Relaxed structures: TiSnTaS6

One point defect at a time was put into TiSnTaS6: S vacancy (next to 2 Sn and 1 Ti); Sn interstitial. The perfect cell has 27 atoms. Its lattice was held, and the atoms relaxed.

TiSnTaS6 (Cm), relaxed in r2SCAN+D3(BJ):
{"group": "Cm", "cell": {"a": 13.159, "b": 3.479, "c": 8.465, "beta": 105.09}, "sites": [["S", "2a", 0.0355, 0, 0.3144], ["S", "2a", 0.1451, 0.5, 0.0447], ["S", "2a", 0.1934, 0.5, 0.6397], ["S", "2a", 0.3068, 0, 0.3623], ["S", "2a", 0.3541, 0, 0.9546], ["S", "2a", 0.462, 0.5, 0.6799], ["Sn", "2a", 0.4993, 0.5, 0.992], ["Ta", "2a", 0.1738, 0.5, 0.3516], ["Ti", "2a", 0.33, 0, 0.6609]]}

TiSnTaS6 (Cm), relaxed in rVV10:
{"group": "Cm", "cell": {"a": 13.16, "b": 3.533, "c": 8.548, "beta": 103.76}, "sites": [["S", "2a", 0.0353, 0, 0.3184], ["S", "2a", 0.1493, 0.5, 0.0469], ["S", "2a", 0.1918, 0.5, 0.6409], ["S", "2a", 0.3077, 0, 0.3615], ["S", "2a", 0.3502, 0, 0.9517], ["S", "2a", 0.4616, 0.5, 0.6748], ["Sn", "2a", 0.0002, 0, 0.9903], ["Ta", "2a", 0.1734, 0.5, 0.3533], ["Ti", "2a", 0.3305, 0, 0.6622]]}

A neutral S vacancy (next to 2 Sn and 1 Ti) in TiSnTaS6 (Cm), 27-atom cell, relaxed in r2SCAN+D3(BJ):
26
Lattice="6.5785 -5.219 0.1185 6.5785 5.219 0.1185 -2.3503 0 8.132" pbc="T T T"
Sn 6.443 1.885 0.127
Sn 6.443 5.073 0.127
S 8.248 -3.541 0.499
S 8.248 0.062 0.499
S 8.543 3.479 0.633
S 6.283 -1.74 2.696
S -0.242 -0.062 2.714
Ta 1.646 -1.74 2.818
Ta 1.378 1.644 2.824
S 6.337 1.801 2.833
S 9.777 -1.74 2.938
Ta 7.957 0.096 2.943
S 3.244 0.061 3.056
S 9.822 1.678 3.174
Ti 2.964 3.479 5.057
S 1.169 1.849 5.242
S 1.139 -1.74 5.252
S 7.747 -0.109 5.361
Ti 2.796 0.011 5.499
Ti 9.374 1.728 5.618
S 4.496 -1.74 5.695
S 4.478 1.771 5.677
S 11.057 -0.031 5.796
S 2.326 -3.502 7.841
S 2.326 0.023 7.841
Sn 4.115 -1.74 8.214

A neutral S vacancy (next to 2 Sn and 1 Ti) in TiSnTaS6 (Cm), 27-atom cell, relaxed in rVV10:
26
Lattice="6.5776 -5.3002 0.1866 6.5776 5.3002 0.1866 -2.2678 0 8.2421" pbc="T T T"
Sn 6.406 1.898 0.198
Sn 12.984 -0.131 0.384
S 8.294 -3.604 0.611
S 8.294 0.07 0.611
S 8.587 3.533 0.733
Ta 1.713 -1.767 2.849
S 6.306 -1.767 2.833
S -0.218 -0.062 2.821
Ta 1.384 1.664 2.886
S 6.359 1.828 3.008
S 9.836 -1.767 3.072
S 3.29 0.065 3.132
Ta 7.962 0.103 3.073
S 9.867 1.702 3.319
Ti 3.041 3.533 5.143
S 1.185 -1.767 5.336
S 1.215 1.895 5.345
S 7.792 -0.129 5.531
Ti 2.841 0.014 5.643
S 4.561 -1.767 5.792
S 4.54 1.795 5.787
Ti 9.418 1.753 5.829
S 11.118 -0.028 5.973
S 2.338 -3.538 7.968
S 2.338 0.005 7.968
Sn 4.214 -1.767 8.362

A neutral Sn interstitial in TiSnTaS6 (Cm), 27-atom cell, relaxed in r2SCAN+D3(BJ):
28
Lattice="6.5785 -5.219 0.1185 6.5785 5.219 0.1185 -2.3503 0 8.132" pbc="T T T"
Sn 6.035 -1.74 0.389
S 8.386 3.479 0.468
S 8.277 -3.454 0.566
S 8.277 -0.026 0.566
S -0.184 0.021 2.518
S 6.394 1.718 2.636
Ta 1.544 -1.74 2.855
S 6.362 -1.74 2.881
Ta 1.597 1.739 2.904
S 9.893 -1.74 3.025
S 3.294 -0.021 3.008
Ta 8.175 0 3.023
S 9.872 1.761 3.126
S 1.06 -1.74 5.184
S 1.077 1.679 5.217
S 7.656 0.06 5.335
Ti 2.916 3.479 5.254
Ti 2.773 0.029 5.384
Ti 9.352 1.711 5.503
S 4.525 1.723 5.643
S 11.104 0.016 5.762
S 4.335 -1.74 5.871
Sn 6.655 -1.74 6.935
S 2.247 0.127 7.835
S 2.458 3.479 7.805
S 8.826 1.612 7.954
Sn 4.219 1.729 8.167
Sn 10.798 0.011 8.285

A neutral Sn interstitial in TiSnTaS6 (Cm), 27-atom cell, relaxed in rVV10:
28
Lattice="6.5776 -5.3002 0.1866 6.5776 5.3002 0.1866 -2.2678 0 8.2421" pbc="T T T"
Sn 5.975 -1.767 0.459
S 8.461 3.533 0.629
S 8.44 -3.598 0.726
S 8.44 0.065 0.726
S -0.212 0.019 2.622
S 6.365 1.747 2.808
Ta 1.532 -1.767 2.86
Ta 1.576 1.748 2.906
S 6.367 -1.767 3.043
S 3.297 -0.022 3.127
Ta 8.153 0.019 3.092
S 9.918 -1.767 3.218
S 9.875 1.789 3.313
S 1.055 -1.767 5.288
S 1.199 1.745 5.294
Ti 3.162 3.533 5.442
S 7.776 0.021 5.48
Ti 2.784 -0.047 5.556
S 4.635 1.708 5.737
Ti 9.362 1.814 5.743
S 4.381 -1.767 5.781
S 11.213 0.058 5.923
Sn 6.613 -1.767 7.14
S 2.242 0.128 7.93
S 2.521 3.533 7.872
S 8.82 1.638 8.116
Sn 4.296 1.742 8.355
Sn 10.874 0.024 8.541
